Relaxed structures: CaCd2C3N6

Films of CaCd2C3N6 with (010) faces were cut to different thicknesses. Each has the bulk's composition, and bare surfaces. Indices refer to the conventional cell of the ordered crystal (C2/m). On the hexagonal axes of the simpler crystal in which Ca and Cd aren't told apart, (010) is of the type {11-20}. The in-plane lattice was held at the bulk's, and all atoms relaxed.

The (010) surface of CaCd2C3N6 (C2/m), 5.3 Å film, relaxed in r2SCAN (VASP):
12
Lattice="5.3251 -0.0103 0 -2.404 5.7342 0 0 0 16.6748" pbc="T T F"
C 1.461 2.862 6.534
N 0.472 2.127 6.569
N 2.449 3.597 6.569
Cd 0 0 6.664
C 2.663 -0.005 8.337
N 3.762 0.528 8.337
Ca -1.202 2.867 8.337
N -0.841 5.196 8.337
Cd 0 0 10.011
N 0.472 2.127 10.106
C 1.461 2.862 10.141
N 2.449 3.597 10.106

The (010) surface of CaCd2C3N6 (C2/m), 5.3 Å film, relaxed in PBEsol (VASP):
12
Lattice="5.3084 -0.0003 0 -2.3858 5.6949 0 0 0 16.6748" pbc="T T F"
C 1.461 2.847 6.543
N 0.474 2.104 6.581
N 2.449 3.59 6.581
Cd 0 0 6.678
C 2.654 0 8.337
N 3.756 0.538 8.337
Ca -1.193 2.847 8.337
N -0.834 5.156 8.337
Cd 0 0 9.997
N 0.474 2.104 10.094
C 1.461 2.847 10.132
N 2.449 3.59 10.094

The (010) surface of CaCd2C3N6 (C2/m), 10.7 Å film, relaxed in r2SCAN (VASP):
24
Lattice="5.3251 -0.0103 0 -2.404 5.7342 0 0 0 22.0126" pbc="T T F"
N 0.474 2.126 6.521
C 1.461 2.862 6.494
N 2.447 3.598 6.521
Cd 0 0 6.723
Ca -1.202 2.867 8.195
C 2.663 -0.005 8.388
N 3.784 0.49 8.388
N -0.863 5.234 8.388
N 0.336 2.362 10.104
C 1.461 2.862 10.12
N 2.585 3.362 10.104
Cd 0 0 10.186
Cd -1.202 2.867 11.827
C 2.663 -0.005 11.892
N 3.787 0.495 11.909
N -0.866 5.229 11.909
N 0.339 2.367 13.624
C 1.461 2.862 13.625
N 2.582 3.357 13.624
Ca 0 0 13.817
Cd -1.202 2.867 15.29
C 2.663 -0.005 15.519
N 3.649 0.731 15.492
N -0.728 4.993 15.492

The (010) surface of CaCd2C3N6 (C2/m), 10.7 Å film, relaxed in PBEsol (VASP):
24
Lattice="5.3084 -0.0003 0 -2.3858 5.6949 0 0 0 22.0126" pbc="T T F"
C 1.461 2.847 6.523
N 0.475 2.103 6.553
N 2.447 3.592 6.553
Cd 0 0 6.76
Ca -1.193 2.847 8.213
C 2.654 0 8.41
N 3.778 0.5 8.411
N -0.856 5.194 8.411
N 0.333 2.343 10.11
C 1.461 2.847 10.127
N 2.589 3.352 10.11
Cd 0 0 10.195
Cd -1.193 2.847 11.818
C 2.654 0 11.886
N 3.782 0.504 11.903
N -0.859 5.191 11.903
N 0.337 2.347 13.602
C 1.461 2.847 13.602
N 2.585 3.348 13.602
Ca 0 0 13.799
Cd -1.193 2.847 15.253
C 2.654 0 15.489
N 3.64 0.744 15.46
N -0.717 4.95 15.46

The (010) surface of CaCd2C3N6 (C2/m), 16.0 Å film, relaxed in r2SCAN (VASP):
36
Lattice="5.3251 -0.0103 0 -2.404 5.7342 0 0 0 27.3503" pbc="T T F"
N 0.472 2.128 6.505
C 1.461 2.862 6.476
N 2.449 3.596 6.505
Cd 0 0 6.678
Ca -1.202 2.867 8.194
C 2.663 -0.005 8.346
N 3.784 0.49 8.345
N -0.863 5.234 8.345
Cd 0 0 10.123
N 0.335 2.363 10.106
C 1.461 2.862 10.119
N 2.586 3.361 10.106
C 2.663 -0.005 11.832
N 3.786 0.493 11.846
N -0.865 5.231 11.846
Cd -1.202 2.867 11.866
Ca 0 0 13.675
N 0.311 2.423 13.675
C 1.461 2.862 13.675
N 2.61 3.301 13.675
C 2.663 -0.005 15.518
N 3.786 0.493 15.504
Cd -1.202 2.867 15.484
N -0.865 5.231 15.504
Cd 0 0 17.228
N 0.335 2.363 17.245
C 1.461 2.862 17.231
N 2.586 3.361 17.245
C 2.663 -0.005 19.005
N 3.784 0.49 19.005
N -0.863 5.234 19.005
Ca -1.202 2.867 19.156
Cd 0 0 20.672
N 0.472 2.128 20.845
N 2.449 3.596 20.845
C 1.461 2.862 20.874

The (010) surface of CaCd2C3N6 (C2/m), 16.0 Å film, relaxed in PBEsol (VASP):
36
Lattice="5.3084 -0.0003 0 -2.3858 5.6949 0 0 0 27.3503" pbc="T T F"
C 1.461 2.847 6.524
N 0.474 2.105 6.557
N 2.449 3.59 6.557
Cd 0 0 6.735
Ca -1.193 2.847 8.232
C 2.654 0 8.389
N 3.778 0.5 8.388
N -0.856 5.195 8.388
N 0.332 2.345 10.133
C 1.461 2.847 10.147
N 2.591 3.35 10.133
Cd 0 0 10.151
C 2.654 0 11.845
N 3.781 0.502 11.86
Cd -1.193 2.847 11.88
N -0.859 5.192 11.86
Ca 0 0 13.675
N 0.308 2.405 13.675
C 1.461 2.847 13.675
N 2.615 3.289 13.675
C 2.654 0 15.505
N 3.781 0.502 15.49
Cd -1.193 2.847 15.47
N -0.859 5.192 15.49
Cd 0 0 17.199
N 0.332 2.345 17.218
C 1.461 2.847 17.203
N 2.591 3.35 17.218
C 2.654 0 18.961
N 3.778 0.5 18.962
N -0.856 5.195 18.962
Ca -1.193 2.847 19.118
Cd 0 0 20.615
N 0.474 2.105 20.794
C 1.461 2.847 20.826
N 2.449 3.59 20.794
